Crystal record: Ta3Nb3PN5 (C2)

This crystal was derived from TaNbP2 (C2; itself made from NbP by substitution) by replacing 83.3% of the P by N in an ordered pattern.

How was it computed?
PBE: plane-wave DFT (VASP), gave the structure
PET-OMAD-S: machine-learned potential, relaxed for itself
LAK: meta-GGA DFT (VASP), at the PBE geometry

Computing times, on virtual CPUs of a shared server
Method | k-points | One run
PBE (VASP) | 8×8×5 | 3.3 min on 4 CPUs
LAK (VASP) | 8×8×5 | 4.2 min on 8 CPUs
PET-OMAD-S | n/a | under 1 s on 1 CPU
One run is the wall time to compute the 12-atom cell from scratch, at fixed geometry with those k-points, plus any analysis of its bands, orbitals and charges, which differs between methods.

The density of states is a broadened average over interpolated bands, and can be 20% or more from the value at the Fermi level itself. The formation energy's elemental references include orthorhombic P.

Where are the atoms?
The crystal is monoclinic (C2). Its primitive cell in POSCAR format:
Ta3Nb3PN5
1.0
-0.6892 1.9976 -5.2851
-0.6892 1.9976 5.2851
6.7384 -0.0584 0
P N Nb Ta
1 5 3 3
Direct
0.9114 0.0886 0
0.335 0.0025 0.8242
0.2549 0.4148 0.6603
0.6694 0.3306 0.5
0.5852 0.7451 0.3397
0.9975 0.665 0.1758
0.5084 0.4916 0
0.9175 0.4328 0.8268
0.5672 0.0825 0.1732
0.8374 0.832 0.6531
0.2523 0.7477 0.5
0.168 0.1626 0.3469

What does the calculation predict?
Formation energy (eV/atom): PBE gives −0.945, PET-OMAD-S gives −1.097
Volume per atom (Å³): PBE gives 11.82, PET-OMAD-S gives 11.54
Bulk modulus (GPa): PET-OMAD-S gives 285
Density of states within 0.4 eV of E_F (states/eV per atom): PBE gives 0.10, LAK gives 0.06

It has no band gap in PBE, and the states at the Fermi level are mainly Nb d and Ta d.

What is known of its stability?
At 0 K, PET-OMAD-S finds no imaginary vibration at the zone centre. Its PBE energy of mixing from TaNbP2 and TaNbN2 in the C2 structure is +167 meV/atom.